Relaxed structures: Mg2CdZn3Te6

In Mg2CdZn3Te6, one Mg atom in 4 (site 2 of 2) was replaced by Cu, In or Au. All runs used one cell of 24 atoms, in which the atoms and the lattice relaxed.

Mg2CdZn3Te6 (P1), relaxed in r2SCAN:
24
Lattice="0.0003 -4.4358 7.3007 -0.0007 -4.4358 -7.3007 11.6237 2.2184 0.0008" pbc="T T T"
Te 2.46 -4.436 -6.328
Zn 2.512 -4.436 -3.65
Mg 10.393 -4.435 -3.653
Cd 6.446 -2.218 -3.675
Te 4.994 -4.436 -2.756
Te 1.377 -6.653 -2.672
Te 1.377 -2.218 -2.672
Te 9.077 -2.217 -2.662
Zn 1.273 -6.654 0.011
Zn 9.127 -6.653 -0.018
Mg 5.122 -4.436 0.025
Zn 1.273 -2.218 0.011
Zn 9.127 -2.217 -0.018
Mg 5.122 0 0.025
Te 6.596 -6.654 0.815
Te 10.361 -4.435 0.84
Te 6.597 -2.218 0.815
Te 10.361 0 0.84
Te 2.461 -4.436 0.973
Mg 10.394 -4.435 3.647
Cd 6.446 -2.218 3.626
Zn 2.513 -4.436 3.651
Te 4.994 -4.436 4.544
Te 9.077 -2.217 4.638

Mg2CdZn3Te6 (P1), relaxed in PBEsol:
24
Lattice="0 -4.4008 7.2444 -0.0006 -4.4008 -7.2444 11.5492 2.2012 0.0005" pbc="T T T"
Te 2.433 -4.401 -6.277
Zn 2.493 -4.4 -3.624
Mg 10.327 -4.4 -3.628
Cd 6.398 -2.2 -3.646
Te 4.958 -4.401 -2.743
Te 1.377 -6.6 -2.648
Te 1.378 -2.2 -2.648
Te 9.001 -2.199 -2.639
Zn 1.268 -6.601 0.01
Zn 9.075 -6.6 -0.017
Mg 5.087 -4.401 0.032
Zn 1.268 -2.2 0.01
Zn 9.076 -2.2 -0.017
Mg 5.087 0 0.032
Te 6.571 -6.601 0.817
Te 10.3 -4.4 0.82
Te 6.571 -2.201 0.817
Te 10.3 0.001 0.82
Te 2.434 -4.401 0.968
Zn 2.493 -4.4 3.621
Mg 10.328 -4.4 3.617
Cd 6.398 -2.2 3.598
Te 4.959 -4.401 4.501
Te 9.001 -2.199 4.606

Cu substituting for Mg (site 2 of 2) in Mg2CdZn3Te6 (P1), 1 in 4, relaxed in r2SCAN:
24
Lattice="-0.0015 -4.3585 7.282 0.0012 -4.3591 -7.2824 11.5582 2.1798 -0.002" pbc="T T T"
Te 2.457 -4.363 -6.269
Mg 10.343 -4.358 -3.653
Cd 6.4 -2.213 -3.723
Zn 2.551 -4.357 -3.597
Te 1.379 -6.552 -2.66
Te 1.374 -2.165 -2.655
Te 8.998 -2.182 -2.652
Te 4.977 -4.358 -2.592
Zn 1.319 -6.504 0.024
Zn 9.023 -6.519 -0.002
Cu 5.083 -4.36 -0.008
Zn 1.292 -2.215 0.03
Zn 9.002 -2.197 -0.005
Mg 5.075 0.001 0.028
Te 6.479 -6.413 0.765
Te 10.329 -4.348 0.835
Te 6.469 -2.305 0.77
Te 10.286 -0.01 0.831
Te 2.624 -4.355 0.913
Zn 2.531 -4.36 3.578
Mg 10.336 -4.357 3.631
Cd 6.398 -2.146 3.565
Te 4.974 -4.36 4.541
Te 8.997 -2.175 4.634

Cu substituting for Mg (site 2 of 2) in Mg2CdZn3Te6 (P1), 1 in 4, relaxed in PBEsol:
24
Lattice="-0.0014 -4.3184 7.2239 0.0003 -4.3192 -7.2245 11.4708 2.1609 -0.0012" pbc="T T T"
Te 2.425 -4.325 -6.213
Cd 6.346 -2.194 -3.7
Zn 2.535 -4.316 -3.567
Mg 10.269 -4.317 -3.626
Te 1.382 -6.495 -2.633
Te 4.942 -4.317 -2.566
Te 8.911 -2.162 -2.624
Te 1.375 -2.142 -2.629
Zn 8.951 -6.456 0.004
Zn 1.316 -6.441 0.025
Cu 5.036 -4.319 -0.012
Zn 1.283 -2.199 0.031
Zn 8.926 -2.177 0.001
Mg 5.038 0.003 0.045
Te 6.429 -6.331 0.759
Te 10.257 -4.305 0.815
Te 6.416 -2.304 0.766
Te 10.208 -0.01 0.811
Te 2.619 -4.315 0.899
Zn 2.517 -4.321 3.541
Cd 6.344 -2.125 3.532
Mg 10.261 -4.317 3.6
Te 4.938 -4.32 4.504
Te 8.911 -2.153 4.604

In substituting for Mg (site 2 of 2) in Mg2CdZn3Te6 (P1), 1 in 4, spin-polarized, relaxed in r2SCAN:
24
Lattice="-0.0272 -4.4484 7.2825 -0.0073 -4.4554 -7.2868 11.7912 2.2713 -0.0147" pbc="T T T"
Te 2.51 -4.454 -6.331
Mg 10.537 -4.409 -3.66
Zn 2.552 -4.451 -3.64
Cd 6.546 -2.243 -3.648
Te 5.043 -4.443 -2.751
Te 1.369 -6.666 -2.668
Te 1.39 -2.235 -2.667
Te 9.208 -2.178 -2.685
Zn 9.236 -6.652 -0.055
Mg 5.155 0.023 -0.082
Zn 1.195 -6.727 0.005
Zn 1.272 -2.194 0.011
Zn 9.334 -2.144 -0.045
In 5.157 -4.407 0.216
Te 6.732 -6.807 0.816
Te 10.451 -4.43 0.813
Te 6.806 -2.036 0.798
Te 10.549 0.079 0.819
Te 2.253 -4.481 1.004
Mg 10.527 -4.405 3.622
Cd 6.541 -2.179 3.602
Zn 2.472 -4.451 3.65
Te 5.026 -4.426 4.413
Te 9.191 -2.177 4.59

In substituting for Mg (site 2 of 2) in Mg2CdZn3Te6 (P1), 1 in 4, spin-polarized, relaxed in PBEsol:
24
Lattice="-0.0261 -4.4112 7.221 -0.0135 -4.4188 -7.2257 11.7043 2.2596 -0.0088" pbc="T T T"
Te 2.474 -4.414 -6.269
Zn 2.535 -4.411 -3.602
Mg 10.454 -4.368 -3.627
Cd 6.483 -2.243 -3.606
Te 4.995 -4.406 -2.682
Te 9.117 -2.153 -2.658
Te 1.365 -6.61 -2.649
Te 1.387 -2.212 -2.644
Mg 5.092 0.024 -0.11
Zn 1.185 -6.673 -0.002
Zn 9.164 -6.585 -0.046
Zn 1.272 -2.173 0.009
Zn 9.267 -2.116 -0.041
In 5.139 -4.374 0.272
Te 6.685 -6.777 0.825
Te 10.375 -4.382 0.799
Te 6.761 -2 0.798
Te 10.478 0.086 0.803
Te 2.245 -4.446 0.981
Zn 2.45 -4.413 3.607
Mg 10.447 -4.358 3.596
Cd 6.482 -2.136 3.575
Te 4.989 -4.384 4.334
Te 9.1 -2.151 4.561

Au substituting for Mg (site 2 of 2) in Mg2CdZn3Te6 (P1), 1 in 4, relaxed in r2SCAN:
24
Lattice="-0.0016 -4.3683 7.3137 -0.0001 -4.3683 -7.3138 11.6515 2.1863 -0.0012" pbc="T T T"
Te 2.469 -4.369 -6.322
Mg 10.427 -4.366 -3.658
Cd 6.47 -2.202 -3.715
Zn 2.546 -4.367 -3.644
Te 1.378 -6.554 -2.664
Te 5.001 -4.367 -2.721
Te 1.377 -2.18 -2.663
Te 9.08 -2.183 -2.655
Zn 1.292 -6.531 0.02
Zn 9.13 -6.545 -0.01
Au 5.093 -4.369 0.017
Zn 1.287 -2.204 0.021
Zn 9.125 -2.188 -0.01
Mg 5.093 0.001 -0.008
Te 6.604 -6.517 0.8
Te 10.401 -4.364 0.848
Te 6.602 -2.219 0.801
Te 10.392 -0.002 0.848
Te 2.526 -4.367 0.964
Zn 2.527 -4.368 3.632
Cd 6.469 -2.165 3.6
Mg 10.425 -4.366 3.656
Te 5.003 -4.368 4.534
Te 9.079 -2.18 4.659

Au substituting for Mg (site 2 of 2) in Mg2CdZn3Te6 (P1), 1 in 4, relaxed in PBEsol:
24
Lattice="-0.0012 -4.3294 7.2596 -0.0008 -4.3294 -7.2597 11.5665 2.1672 -0.0003" pbc="T T T"
Te 2.436 -4.33 -6.269
Cd 6.42 -2.184 -3.693
Zn 2.526 -4.327 -3.617
Mg 10.355 -4.327 -3.632
Te 4.964 -4.328 -2.699
Te 1.381 -6.497 -2.638
Te 1.379 -2.158 -2.636
Te 8.995 -2.164 -2.628
Zn 1.286 -6.469 0.022
Zn 9.062 -6.486 -0.004
Au 5.057 -4.331 0.005
Zn 1.279 -2.189 0.023
Zn 9.053 -2.169 -0.004
Mg 5.053 0.002 0.002
Te 6.558 -6.445 0.797
Te 10.329 -4.323 0.832
Te 6.553 -2.213 0.798
Te 10.318 -0.003 0.831
Te 2.521 -4.328 0.952
Zn 2.512 -4.329 3.599
Mg 10.352 -4.326 3.628
Cd 6.419 -2.144 3.569
Te 4.969 -4.329 4.494
Te 8.995 -2.16 4.633
